LiAgS (F-43m)

The starting structure is that of Li2S (Fm-3m), with 1/2 of the Li replaced by Ag in one ordered arrangement.

We optimised the atoms and lattice with plane-wave PBEsol in VASP, keeping the symmetry. We then ran G0W0@PBE (VASP) on the result. For comparison we relaxed it with the machine-learned potential MACE-MPA-0 and MS2 (GPAW).

Computing times, on virtual CPUs of a shared server
Method | k-points | One run
PBEsol (VASP) | 8×8×8 | not given
MS2 (GPAW) | 8×8×8 | 98 s on 2 CPUs
HSE06 (VASP) | 4×4×4 | not given
G0W0@PBE (VASP) | 4×4×4 | not given
MACE-MPA-0 | n/a | under 1 s on 1 CPU
One run is the wall time to compute the 3-atom cell from scratch, at fixed geometry with those k-points, plus any analysis of its bands, orbitals and charges, which differs between methods.

The G0W0@PBE gap is rough, as its k-mesh is coarse. The formation energy's elemental references include the S8 molecule.

The crystal is cubic (F-43m). Its primitive cell in fractional coordinates:
a, b, c = 4.17, 4.17, 4.17 Å; α, β, γ = 60°, 60°, 60°
Li 0.75 0.75 0.75
S 0 0 0
Ag 0.25 0.25 0.25

Property | Method and value
Band gap (eV) | PBEsol gives 0.45, G0W0@PBE gives 1.15, MS2 gives 0.71
Formation energy (eV/atom) | PBEsol gives −0.689, MACE-MPA-0 gives −0.675, MS2 gives −0.651
Volume per atom (Å³) | PBEsol gives 17.10, MACE-MPA-0 gives 18.37, MS2 gives 17.75
Bulk modulus (GPa) | PBEsol gives 61, MACE-MPA-0 gives 48, MS2 gives 58
Harmonic-mean electron mass (m_e) | PBEsol gives 0.102
Harmonic-mean hole mass (m_e) | PBEsol gives 0.26
Shear modulus (GPa) | PBEsol gives 23, MACE-MPA-0 gives 16, MS2 gives 17
Debye temperature from elasticity (K) | PBEsol gives 284, MACE-MPA-0 gives 239, MS2 gives 250

In PBEsol the gap is direct; the valence edge is mainly S p and Ag d; the conduction edge is mainly Ag s and S s. The hybrid HSE06 in the program VASP disagrees on the band gap, giving 1.64 eV.

At 0 K, PBEsol finds no imaginary vibration at the zone centre.